Relaxed structures: MgMo2Si2

Films of MgMo2Si2 with (100) faces were cut to different thicknesses. Each has the bulk's composition, and bare surfaces. Indices refer to the conventional cell of the ordered crystal (P4/mbm). The in-plane lattice was held at the bulk's, and all atoms relaxed.

The (100) surface of MgMo2Si2 (P4/mbm), 6.6 Å film, relaxed in r2SCAN:
10
Lattice="6.6035 0 0 0 3.3238 0 0 0 18.49" pbc="T T F"
Si 2.511 0 6.671
Mo 4.338 1.662 6.719
Mg 6.591 0 7.39
Si 4.131 0 8.511
Mo 2.24 1.662 8.769
Mo 5.542 1.662 9.721
Si 0.83 0 9.979
Mg 3.289 0 11.1
Si 5.812 0 11.819
Mo 1.036 1.662 11.771

The (100) surface of MgMo2Si2 (P4/mbm), 6.6 Å film, relaxed in PBEsol:
10
Lattice="6.6003 0 0 0 3.3001 0 0 0 18.49" pbc="T T F"
Si 2.507 0 6.671
Mo 4.336 1.65 6.742
Mg 6.586 0 7.369
Si 4.132 0 8.531
Mo 2.24 1.65 8.757
Mo 5.541 1.65 9.733
Si 0.832 0 9.96
Mg 3.285 0 11.121
Mo 1.035 1.65 11.748
Si 5.807 0 11.819

The (100) surface of MgMo2Si2 (P4/mbm), 6.6 Å film, relaxed in r2SCAN+SOC:
10
Lattice="6.606 0 0 0 3.3234 0 0 0 18.49" pbc="T T F"
Si 2.511 0 6.672
Mo 4.339 1.662 6.72
Mg 6.593 0 7.389
Si 4.133 0 8.511
Mo 2.241 1.662 8.769
Mo 5.544 1.662 9.721
Si 0.83 0 9.979
Mg 3.29 0 11.101
Si 5.814 0 11.819
Mo 1.036 1.662 11.77

The (100) surface of MgMo2Si2 (P4/mbm), 9.9 Å film, relaxed in r2SCAN:
15
Lattice="6.6035 0 0 0 3.3238 0 0 0 21.7905" pbc="T T F"
Si 2.502 0 6.649
Mo 4.329 1.662 6.691
Mg 6.59 0 7.399
Si 4.146 0 8.46
Mo 2.215 1.662 8.762
Mo 5.505 1.662 9.803
Si 0.828 0 10.016
Mg 3.302 0 10.895
Si 5.776 0 11.774
Mo 1.099 1.662 11.987
Mo 4.388 1.662 13.029
Si 2.458 0 13.331
Mg 0.013 0 14.392
Si 4.102 0 15.142
Mo 2.275 1.662 15.1

The (100) surface of MgMo2Si2 (P4/mbm), 9.9 Å film, relaxed in PBEsol:
15
Lattice="6.6003 0 0 0 3.3001 0 0 0 21.7905" pbc="T T F"
Si 2.496 0 6.648
Mo 4.328 1.65 6.712
Mg 6.59 0 7.38
Si 4.153 0 8.477
Mo 2.222 1.65 8.755
Mo 5.508 1.65 9.812
Si 0.829 0 10.009
Mg 3.3 0 10.895
Si 5.771 0 11.781
Mo 1.093 1.65 11.978
Mo 4.378 1.65 13.035
Si 2.447 0 13.314
Mg 0.011 0 14.411
Si 4.104 0 15.142
Mo 2.272 1.65 15.079

The (100) surface of MgMo2Si2 (P4/mbm), 9.9 Å film, relaxed in r2SCAN+SOC:
15
Lattice="6.606 0 0 0 3.3234 0 0 0 21.7905" pbc="T T F"
Si 2.503 0 6.649
Mo 4.331 1.662 6.691
Mg 6.593 0 7.398
Si 4.148 0 8.46
Mo 2.216 1.662 8.762
Mo 5.507 1.662 9.803
Si 0.828 0 10.017
Mg 3.303 0 10.895
Si 5.778 0 11.774
Mo 1.099 1.662 11.987
Mo 4.39 1.662 13.029
Si 2.458 0 13.33
Mg 0.013 0 14.392
Si 4.103 0 15.141
Mo 2.275 1.662 15.099

The (100) surface of MgMo2Si2 (P4/mbm), 13.2 Å film, relaxed in r2SCAN:
20
Lattice="6.6035 0 0 0 3.3238 0 0 0 25.091" pbc="T T F"
Si 2.5 0 6.644
Mo 4.332 1.662 6.695
Mg 6.595 0 7.384
Si 4.151 0 8.457
Mo 2.231 1.662 8.77
Mo 5.509 1.662 9.806
Si 0.834 0 10.006
Mg 3.294 0 10.906
Si 5.762 0 11.736
Mo 1.111 1.662 11.997
Mo 4.412 1.662 13.094
Si 2.461 0 13.355
Mg 6.596 0 14.185
Si 4.136 0 15.085
Mo 2.208 1.662 15.285
Mo 5.533 1.662 16.321
Si 0.849 0 16.634
Mg 3.293 0 17.707
Si 5.802 0 18.447
Mo 1.03 1.662 18.397

The (100) surface of MgMo2Si2 (P4/mbm), 13.2 Å film, relaxed in PBEsol:
20
Lattice="6.6003 0 0 0 3.3001 0 0 0 25.091" pbc="T T F"
Si 2.495 0 6.646
Mo 4.328 1.65 6.718
Mg 6.592 0 7.368
Si 4.155 0 8.478
Mo 2.235 1.65 8.767
Mo 5.512 1.65 9.814
Si 0.836 0 10.002
Mg 3.29 0 10.911
Si 5.754 0 11.741
Mo 1.105 1.65 11.992
Mo 4.405 1.65 13.099
Si 2.454 0 13.35
Mg 6.59 0 14.18
Si 4.136 0 15.089
Mo 2.212 1.65 15.277
Mo 5.535 1.65 16.324
Si 0.855 0 16.613
Mg 3.292 0 17.723
Si 5.795 0 18.445
Mo 1.028 1.65 18.373

The (100) surface of MgMo2Si2 (P4/mbm), 13.2 Å film, relaxed in r2SCAN+SOC:
20
Lattice="6.606 0 0 0 3.3234 0 0 0 25.091" pbc="T T F"
Si 2.501 0 6.645
Mo 4.333 1.662 6.695
Mg 6.597 0 7.383
Si 4.153 0 8.458
Mo 2.233 1.662 8.771
Mo 5.512 1.662 9.806
Si 0.835 0 10.006
Mg 3.295 0 10.907
Si 5.764 0 11.736
Mo 1.111 1.662 11.997
Mo 4.414 1.662 13.094
Si 2.461 0 13.355
Mg 6.598 0 14.184
Si 4.138 0 15.085
Mo 2.209 1.662 15.285
Mo 5.536 1.662 16.32
Si 0.85 0 16.633
Mg 3.294 0 17.708
Si 5.804 0 18.446
Mo 1.03 1.662 18.396
